Crystal record: CsLiCoF4 (P21/c)

The starting structure is that of CsLiBeF4 (P21/c), with Be replaced by Co.

Method
VASP relaxed the atoms and the lattice in PBE+U, with PBE PAW potentials (Li_sv, F, Co, Cs_sv), a 520 eV cutoff, Gaussian smearing of 0.05 eV, U = 3.32 eV on Co d and 5×3×2 k-points along the computed cell's own vectors. r2SCAN was run once at that geometry, with no U, from the same starting spins. The spins are collinear and spin–orbit coupling is left out, so no moment has an orbital part. An atom's moment is the part within a sphere round it, so the atoms' moments needn't add up to the cell's. In a test, such moments on V to Ni lay typically 0.2 to 0.4 μB from measured ordered moments. In a test, a search of spin orders like the one below ended with antiparallel spins for three in four known antiferromagnets, and with parallel ones for seven in eight ferromagnets.

Computing times, on virtual CPUs of a shared Intel Xeon server
Method | k-points | Work | Runs | Total CPU time
PBE+U (VASP) | 5×3×2 | 1 cell of 28 atoms, relaxed | 4 | 6.2 h
r2SCAN (VASP) | 5×3×2 | 1 cell of 28 atoms, fixed geometry | 1 | 3.7 h
A total includes any relaxation, mostly from another method's geometry, and further runs for band edges, spin states, other properties or references, whose cells and meshes can differ.

The PBE+U formation energy is against the pure elements, each relaxed by the same method but with no U on Co. It includes the fitted corrections of Wang et al. (2021) that the Materials Project uses: −0.462 eV for each F and −1.638 eV for each Co. In a test on known compounds, such values lay typically 0.05 eV per atom from measured enthalpies, and over 0.18 in one case of ten. It doesn't show whether the crystal is stable against other compounds.

Structure
The crystal is monoclinic (P21/c). Its 28-atom cell in extended XYZ format, in Å:
28
Lattice="5.7894 0 -0.0541 0 9.3772 0 -5.7975 0 9.9626" pbc="T T T"
Li -1.512 1.907 9.077
Li -1.395 6.596 5.812
Li 1.504 7.47 0.831
Li 1.386 2.781 4.096
F 0.589 2.365 2.454
F 2.301 7.054 2.474
F -0.597 7.012 7.455
F -2.309 2.324 7.435
F 1.454 9.336 0.769
F 1.437 4.648 4.158
F -1.462 0.041 9.139
F -1.445 4.729 5.751
F 0.258 2.536 9.233
F -3.165 7.225 5.656
F -0.266 6.841 0.675
F 3.157 2.152 4.252
F 3.193 2.55 0.521
F -0.302 7.239 4.406
F -3.201 6.827 9.387
F 0.294 2.139 5.503
Co 1.393 1.886 0.762
Co 1.497 6.574 4.165
Co -1.401 7.491 9.146
Co -1.506 2.803 5.743
Cs -4.325 4.712 7.561
Cs 1.418 0.023 7.329
Cs 4.317 4.665 2.347
Cs -1.426 9.354 2.58

Spin moments in μB, in the same order of atoms:
PBE+U: 0.00 0.00 0.00 0.00 0.04 0.04 0.04 0.04 0.04 0.04 0.04 0.04 0.04 0.04 0.04 0.04 0.04 0.04 0.04 0.04 2.75 2.75 2.75 2.75 0.00 0.00 0.00 0.00
r2SCAN: 0.00 0.00 0.00 0.00 0.05 0.05 0.05 0.05 0.06 0.06 0.06 0.06 0.05 0.05 0.05 0.05 0.05 0.05 0.05 0.05 2.70 2.70 2.70 2.70 0.00 0.00 0.00 0.00

Results
Net spin moment of the 28-atom cell: PBE+U gives 12.00 μB, r2SCAN gives 12.00 μB
Formation energy: PBE+U gives −2.774 eV/atom
Volume: PBE+U gives 19.21 Å³ per atom

In PBE+U the state given has parallel spins, and a gap at the computed k-points. Its spins started with sizes of 4 μB on Co. The crystal was first relaxed from a start with parallel spins, and two other patterns of signs were then tried at that geometry. The first state is the one given. The nearest other had antiparallel spins that cancel, and lay within 1 meV per atom of Co of it, above or below. So small a difference leaves the true order open. The relaxation kept the symmetry of the atoms and their starting spins. Any distortions of under 0.02 Å were then averaged out.